KFeF6 (R-3)

This crystal was built from KOsF6 (R-3) by replacing Os by Fe.

PBEsol: plane-wave DFT (GPAW), gave the structure
HSE06: hybrid DFT (VASP), at the PBEsol geometry
r2SCAN+SOC: meta-GGA DFT (VASP), at the PBEsol geometry

Computing times, on virtual CPUs of a shared Intel Xeon server
Method | k-points | One run
PBEsol (GPAW) | 5×5×5 | 3.7 min on 2 CPUs
r2SCAN (VASP) | 5×5×5 | not given
r2SCAN+SOC (VASP) | 5×5×5 | not given
DD-r2SCANH (VASP) | 3×3×3 | not given
HSE06 (VASP) | 3×3×3 | not given
One run is the wall time to compute the 8-atom cell from scratch, at fixed geometry with those k-points, plus any analysis of its bands, orbitals and charges, which differs between methods. One run of DD-r2SCANH (VASP) leaves out the run for its permittivity. Semilocal runs correct the energies, forces and stresses of HSE06 (VASP) for a coarse k-mesh, and a single run's time leaves them out.

Optical values are for the mean permittivity over polarisations, from direct transitions, broadened by 0.1 eV or more, and lack excitons, local fields and phonons. They have a k-mesh of their own (10×10×10), which can leave them a few per cent off. For HSE06 they come from the transitions of PBEsol, all moved by the difference between the direct gaps, which can jump by a few tenths of an eV where that gap changes its k-point or its bands. The onset of absorption is not the band gap. In tests on known crystals, it was typically 23% too low in PBEsol and 8% too low in r2SCAN, but 9% too high with the hybrid HSE06. Where d or f shells are partly filled, semilocal DFT can put their empty levels several eV too low, or make an insulator a metal, and the spectrum is then far off. The HSE06 k-mesh is coarse, which can put its gap about 0.05 eV off. Bulk KFeF6 was computed with parallel spins. At its relaxed geometry under PBEsol, one antiparallel start ends within 15 meV per magnetic atom, so the true order is left open. A review of the runs doubts the onset of strong absorption (10 per μm) from DD-r2SCANH (VASP) and HSE06 (VASP), as the result may have an error that comes from the set-up or the analysis.

data_KFeF6
_symmetry_space_group_name_H-M 'R-3'
_symmetry_Int_Tables_number 148
_cell_length_a 7.38
_cell_length_b 7.38
_cell_length_c 7.094
_cell_angle_alpha 90
_cell_angle_beta 90
_cell_angle_gamma 120
loop_
_atom_site_label
_atom_site_fract_x
_atom_site_fract_y
_atom_site_fract_z
F1 0.2207 0.1463 0.3536
K1 0 0 0
Fe1 0 0 0.5

Property | PBEsol | HSE06 | r2SCAN+SOC
Band gap (eV) | 1.54 | 3.44 | 1.98
Formation energy (eV/atom) | −2.116 | n/a | n/a
Spin moment per atom (μB) | 0.38 | 0.38 | 0.37
Volume per atom (Å³) | 13.94 | n/a | n/a
Onset of strong absorption (10 per μm), in eV | 2.17 | 4.10 | n/a

In PBEsol the valence edge is mainly F p and Fe d; the conduction edge is mainly Fe d. The hybrid DD-r2SCANH in the program VASP disagrees on the band gap, giving 5.04 eV. The machine-learned potential PET-OMat-S disagrees on the volume per atom, giving 15.23 Å³. The Bethe-Salpeter method HSE06+BSE in the program VASP has no result, as its attraction between an electron and a hole came out nearly as large as the gap, or larger. PBEsol+DMFT in the program w2dynamics has no result, as its self-consistent loop didn't settle.

At 0 K, PBEsol finds no imaginary vibration at the zone centre.